Relaxed structures: Ge4Si3C

Films of Ge4Si3C with (010) faces were cut to different thicknesses. Each has the bulk's composition, and bare surfaces. Indices refer to the conventional cell of the ordered crystal (Cm). The in-plane lattice was held at the bulk's, and all atoms relaxed.

Ge4Si3C (Cm), relaxed in PBEsol (GPAW):
{"group": "Cm", "cell": {"a": 13.82, "b": 3.761, "c": 6.455, "beta": 117.06}, "sites": [["C", "2a", 0.2851, 0, 0.6328], ["Ge", "2a", 0.027, 0, 0.7023], ["Ge", "2a", 0.2327, 0.5, 0.4344], ["Ge", "2a", 0.2781, 0.5, 0.1012], ["Ge", "2a", 0.4711, 0.5, 0.2973], ["Si", "2a", 0.0378, 0.5, 0.1957], ["Si", "2a", 0.2228, 0, 0.8497], ["Si", "2a", 0.4453, 0, 0.7867]]}

The (010) surface of Ge4Si3C (Cm), 3.8 Å film, relaxed in PBEsol (GPAW):
16
Lattice="12.3089 0 0 -0.0883 6.4543 0 0 0 14.8808" pbc="T T F"
Ge 8.714 5.461 5.536
Ge 5.321 0.927 6.126
Si 12.049 0.934 6.361
Ge 9.668 0.92 6.774
Ge 6.635 5.533 6.809
C 8.604 2.446 7.204
Si 9.616 3.958 7.173
Si 6.781 2.411 7.302
Si 0.582 5.638 7.578
Si 3.506 0.731 7.708
C 2.406 5.674 7.677
Ge 0.525 2.305 8.072
Ge 3.47 4.148 8.107
Si 5.85 4.161 8.52
Ge 11.432 4.154 8.755
Ge 2.604 2.233 9.345

The (010) surface of Ge4Si3C (Cm), 5.6 Å film, relaxed in PBEsol (GPAW):
24
Lattice="12.3089 0 0 -0.0883 6.4543 0 0 0 16.7616" pbc="T T F"
Si 11.586 0.56 6.078
Ge 7.07 5.256 6.204
Ge 8.433 1.687 6.503
Si 3.38 0.712 6.764
Si 0.75 5.387 6.816
C 2.554 5.529 6.831
Ge 5.83 0.832 6.879
Ge 9.51 5.859 6.991
Ge -0.017 1.233 8.381
Ge 2.375 2.201 8.381
C 8.466 2.527 8.381
Si 6.599 2.692 8.381
Ge 12.111 3.756 8.381
Si 9.688 3.923 8.381
Ge 3.356 4.57 8.381
Si 5.841 4.906 8.381
Ge 9.51 5.859 9.771
Ge 5.83 0.832 9.882
Si 0.75 5.387 9.945
C 2.554 5.529 9.931
Si 3.38 0.712 9.997
Ge 8.433 1.687 10.258
Ge 7.07 5.256 10.558
Si 11.586 0.56 10.684

The (010) surface of Ge4Si3C (Cm), 7.5 Å film, relaxed in PBEsol (GPAW):
32
Lattice="12.3089 0 0 -0.0883 6.4543 0 0 0 18.6424" pbc="T T F"
Ge 5.933 1.355 6.02
Si 11.328 0.563 6.136
Ge 9.29 5.249 6.435
Ge 8.98 1.515 6.591
Ge 6.876 5.717 6.756
Si 3.765 0.632 6.969
Si 0.715 5.688 6.973
C 2.515 5.684 7.004
Ge 0.121 1.705 8.113
Ge 2.518 2.18 8.213
Si 6.775 2.112 8.333
Si 5.681 4.268 8.304
Ge 11.896 4.115 8.446
C 8.722 2.277 8.491
Ge 3.206 4.526 8.468
Si 9.443 4.048 8.555
Si 3.332 0.82 10.088
Ge 5.786 0.888 10.196
Ge 9.405 1.299 10.174
C 2.523 5.504 10.151
Si 11.88 1.04 10.339
Si 0.576 5.339 10.309
Ge 8.628 5.407 10.429
Ge 6.232 4.932 10.529
C 8.714 2.457 11.638
Si 6.914 2.461 11.669
Si 9.875 3.859 11.674
Ge 0.766 2.49 11.886
Ge 2.781 4.742 12.052
Ge 3.179 2.022 12.207
Si 5.129 3.79 12.506
Ge 12.043 4.582 12.623

The (010) surface of Ge4Si3C (Cm), 9.4 Å film, relaxed in PBEsol (GPAW):
40
Lattice="12.3089 0 0 -0.0883 6.4543 0 0 0 20.5232" pbc="T T F"
Si 11.362 0.598 6.034
Ge 5.926 1.437 6.079
Ge 9.295 5.249 6.303
Ge 6.911 5.755 6.621
Ge 8.941 1.475 6.695
Si 0.714 5.678 6.939
Si 3.805 0.577 7.027
C 2.515 5.665 7.053
Ge 0.14 1.656 8.103
Si 5.695 4.372 8.224
Ge 2.551 2.113 8.308
Si 6.737 2.245 8.376
Si 9.493 4.063 8.414
Ge 11.93 4.056 8.36
Ge 3.231 4.505 8.505
C 8.692 2.313 8.581
Si 3.258 0.808 10.262
Si 11.806 0.87 10.262
Ge 5.689 1.167 10.262
Ge 9.379 1.351 10.262
Si 0.61 5.204 10.262
C 2.575 5.421 10.262
Ge 6.417 5.351 10.262
Ge 8.804 5.397 10.262
C 8.692 2.313 11.942
Ge 3.231 4.505 12.019
Si 6.737 2.245 12.147
Si 9.493 4.063 12.11
Ge 2.551 2.113 12.215
Ge 11.93 4.056 12.163
Si 5.695 4.372 12.299
Ge 0.14 1.656 12.42
Si 3.805 0.577 13.496
C 2.515 5.665 13.471
Si 0.714 5.678 13.584
Ge 8.941 1.475 13.828
Ge 6.911 5.755 13.902
Ge 9.295 5.249 14.22
Ge 5.926 1.437 14.444
Si 11.362 0.598 14.489
